Relaxed structures: CdO

Films of CdO with (110) faces were cut to different thicknesses. Each has the bulk's composition, and bare surfaces. The in-plane lattice was held at the bulk's, and all atoms relaxed.

The (110) surface of CdO (F-43m), 5.5 Å film, relaxed in PBE (GPAW):
6
Lattice="5.1267 0 0 0 3.6251 0 0 0 16.6443" pbc="T T F"
O 1.379 0 6.515
Cd 2.399 1.813 6.7
Cd 0.05 0 8.322
O 3.928 1.813 8.322
Cd 2.399 1.813 9.945
O 1.379 0 10.129

The (110) surface of CdO (F-43m), 9.1 Å film, relaxed in PBE (GPAW):
10
Lattice="5.1267 0 0 0 3.6251 0 0 0 20.2887" pbc="T T F"
O 1.351 0 6.516
Cd 2.367 1.813 6.749
Cd 0.035 0 8.298
O 3.9 1.813 8.328
O 1.319 0 10.144
Cd 2.6 1.813 10.144
Cd 0.035 0 11.99
O 3.9 1.813 11.961
Cd 2.367 1.813 13.54
O 1.351 0 13.773
